Magnetic moments of EuNi2GeSb (P4/nmm)

The starting structure is that of TbNi2Sb2 (P4/nmm), with Tb replaced by Eu, and the Sb on one of its sites replaced by Ge.

Method
VASP relaxed the atoms and the lattice in PBE+U, with PBE PAW potentials (Ni_pv, Ge_d, Sb, Eu), a 520 eV cutoff, Gaussian smearing of 0.1 eV, U = 6 eV on Eu f and 6×6×3 k-points along the computed cell's own vectors. The spins are collinear and spin–orbit coupling is left out, so no moment has an orbital part. An atom's moment is the part within a sphere round it, so the atoms' moments needn't add up to the cell's. In a test, a search of spin orders like the one below ended with antiparallel spins for three in four known antiferromagnets, and with parallel ones for seven in eight ferromagnets.

Computing times, on virtual CPUs of a shared Intel Xeon server
Method | k-points | Work | Runs | Total CPU time
PBE+U (VASP) | 6×6×3 | 1 cell of 10 atoms, relaxed | 7 | 26 h
A total includes any relaxation, mostly from another method's geometry, and further runs for band edges, spin states, other properties or references, whose cells and meshes can differ.

The PBE+U formation energy is against the pure elements, each relaxed by the same method, and has no fitted corrections. In a test on known compounds, such values lay typically 0.05 eV per atom from measured enthalpies, and over 0.18 in one case of ten. It doesn't show whether the crystal is stable against other compounds.

Structure
The crystal is tetragonal (P4/nmm). Its 10-atom cell in fractional coordinates:
a, b, c = 4.395, 4.395, 9.844 Å; α, β, γ = 90°, 90°, 90°
Ni 0 0 0
Ni 0.5 0.5 0
Ni 0 0.5 0.6424
Ni 0.5 0 0.3576
Ge 0 0.5 0.8884
Ge 0.5 0 0.1116
Sb 0 0 0.5
Sb 0.5 0.5 0.5
Eu 0 0.5 0.2331
Eu 0.5 0 0.7669

Spin moments in μB, in the same order of atoms:
PBE+U: 0.02 0.02 0.02 0.02 0.00 0.00 0.00 0.00 6.71 6.71

Results
Property | Method and value
Net spin moment of the 10-atom cell | PBE+U gives 14.34 μB
Formation energy | PBE+U gives −0.482 eV/atom
Volume | PBE+U gives 19.01 Å³ per atom

In PBE+U the state given has parallel spins, and no gap or one of under 0.1 eV. Its spins started with sizes of 1.5 μB on Ni and 7 μB on Eu. The crystal was first relaxed from a start with the spin of Eu opposed to those of the 3d metals, and two other patterns of signs were then tried at that geometry. The first state is the one given. The nearest other had antiparallel spins that cancel, and lay 2 meV per atom of Eu above it. So small a difference leaves the true order open. The relaxation kept the symmetry of the atoms and their starting spins. Any distortions of under 0.02 Å were then averaged out.